Orthorhombic ZnCoGaO4 from first principles

The starting structure is that of ZnFeGaO4 (Imma), with Fe replaced by Co.

VASP relaxed the atoms and the lattice in PBE+U, with PBE PAW potentials (O, Co, Zn, Ga_d), a 520 eV cutoff, Gaussian smearing of 0.05 eV, U = 3.32 eV on Co d and 5×5×5 k-points along the computed cell's own vectors. r2SCAN was run once at that geometry, with no U, from the same starting spins. The spins are collinear and spin–orbit coupling is left out, so no moment has an orbital part. An atom's moment is the part within a sphere round it, so the atoms' moments needn't add up to the cell's.

Computing times, on virtual CPUs of a shared server
Method | k-points | Work | Runs | Total CPU time
PBE+U (VASP) | 5×5×5 | 1 cell of 14 atoms, relaxed | 17 | 43 h
r2SCAN (VASP) | 5×5×5 | 1 cell of 14 atoms, fixed geometry | 1 | 35 min
A total includes any relaxation, mostly from another method's geometry, and further runs for band edges, spin states, other properties or references, whose cells and meshes can differ.

The PBE+U formation energy is against the pure elements, each relaxed by the same method but with no U on Co. It includes the fitted corrections of Wang et al. (2021) that the Materials Project uses: −0.687 eV for each O and −1.638 eV for each Co. In a test on known compounds, such values lay typically 0.05 eV per atom from measured enthalpies, and over 0.18 in one case of ten. It doesn't show whether the crystal is stable against other compounds.

Net spin moment of the 14-atom cell: PBE+U gives 0.00 μB, r2SCAN gives 0.00 μB
Formation energy: PBE+U gives −1.833 eV/atom
Volume: PBE+U gives 10.26 Å³ per atom

In PBE+U the state given has no atom with a moment of 0.1 μB or more, and a gap at the computed k-points. Its spins started with sizes of 0.6 μB on Co. The crystal was first relaxed from a start with parallel spins, and two other patterns of signs were then tried at that geometry. Both ended with much the same moments as the first. An order that wasn't tried may lie lower. The same was done from high starting moments on Co, which ended 71 meV per atom higher, with up to 3.1 μB on Co. The relaxation kept the symmetry of the atoms and their starting spins. Any distortions of under 0.02 Å were then averaged out.

The crystal is orthorhombic (Imma). Its 14-atom cell in fractional coordinates:
a, b, c = 5.879, 5.879, 5.879 Å; α, β, γ = 119.77°, 120.31°, 89.93°
O 0.259 0.7284 0.9695
O 0.259 0.2895 0.5305
O 0.741 0.2716 0.0305
O 0.741 0.7105 0.4695
O 0.2542 0.7328 0.5214
O 0.7114 0.7328 0.9786
O 0.7458 0.2672 0.4786
O 0.2886 0.2672 0.0214
Co 0.5 0.5 0
Co 0 0.5 0.5
Zn 0.122 0.872 0.25
Zn 0.878 0.128 0.75
Ga 0.5 0.5 0.5
Ga 0.5 0 0

Spin moments in μB, in the same order of atoms:
PBE+U: 0.00 0.00 0.00 0.00 0.00 0.00 0.00 0.00 0.00 0.00 0.00 0.00 0.00 0.00
r2SCAN: 0.00 0.00 0.00 0.00 0.00 0.00 0.00 0.00 0.00 0.00 0.00 0.00 0.00 0.00